Computed properties of TaTiNb4Ge4 (P4/m)

TaTiNb4Ge4 was derived from TiNb2Ge2 (P4/mbm) by replacing 50% of the Ti by Ta in an ordered pattern.

How was it computed?
Structure relaxed by r2SCAN in the program VASP. Also run on that structure: rMS-RPBEl (VASP). Relaxed separately: PBEsol (VASP) and the machine-learned potential PET-OMAD-S.

Computing times, on virtual CPUs of a shared Intel Xeon server
Method | k-points | One run
r2SCAN (VASP) | 5×5×10 | 3.1 min on 4 CPUs
PBEsol (VASP) | 5×5×10 | 4.3 min on 2 CPUs
r2SCAN+rVV10 (VASP) | 5×5×10 | 4.6 min on 4 CPUs
rMS-RPBEl (VASP) | 5×5×10 | 4.5 min on 4 CPUs
PET-OMAD-S | n/a | under 1 s on 1 CPU
One run is the wall time to compute the 10-atom cell from scratch, at fixed geometry with those k-points, plus any analysis of its bands, orbitals and charges, which differs between methods.

Optical values are for the mean permittivity over polarisations, from direct transitions, broadened by 0.1 eV or more, and lack excitons, local fields and phonons. They have a k-mesh of their own (8×8×14), which can leave them a few per cent off. Free electrons have Gaussian fillings of 0.2 eV here, and an assumed damping of 0.1 eV. In tests on known metals, the reflectance of orange or red light was typically 5 points off, but up to 30 in coloured ones such as copper and gold. In tests on known crystals, the index and extinction at 193 nm were typically 0.1 off, and at times 0.6. rMS-RPBEl is a regularised meta-GGA “made simple”, meant for molecules on metals. The density of states is a broadened average over interpolated bands, and can be 20% or more from the value at the Fermi level itself.

Where are the atoms?
The crystal is tetragonal, P4/m (No. 83), with a = 6.806 Å, c = 3.564 Å. Its sites are Ta 1a (0, 0, 0); Ti 1c (1/2, 1/2, 0); Ge 4j (0.137, 0.371, 0); Nb 4k (0.328, 0.167, 1/2).

What does the calculation predict?
Formation energy (eV/atom): r2SCAN gives −0.542, PBEsol gives −0.548, PET-OMAD-S gives −0.547
Volume per atom (Å³): r2SCAN gives 16.51, PBEsol gives 16.20, PET-OMAD-S gives 16.20
Reflectance at 589 nm (%): r2SCAN gives 54.3, PBEsol gives 52.3, rMS-RPBEl gives 52.8
Refractive index at 589 nm: r2SCAN gives 3.05, PBEsol gives 3.11, rMS-RPBEl gives 3.04
Extinction coefficient at 193 nm: r2SCAN gives 2.47, PBEsol gives 2.86, rMS-RPBEl gives 2.92
Bulk modulus (GPa): PET-OMAD-S gives 167
Density of states within 0.4 eV of E_F (states/eV per atom): r2SCAN gives 0.47, PBEsol gives 0.52, rMS-RPBEl gives 0.50

It has no band gap in r2SCAN, and the states at the Fermi level are mainly Nb d and Ti d.

What is known of its stability?
At 0 K, PET-OMAD-S finds no imaginary vibration in a supercell of 80 atoms. Its r2SCAN energy of mixing from TiNb2Ge2 and TaNb2Ge2 in the P4/mbm structure is −3 meV/atom.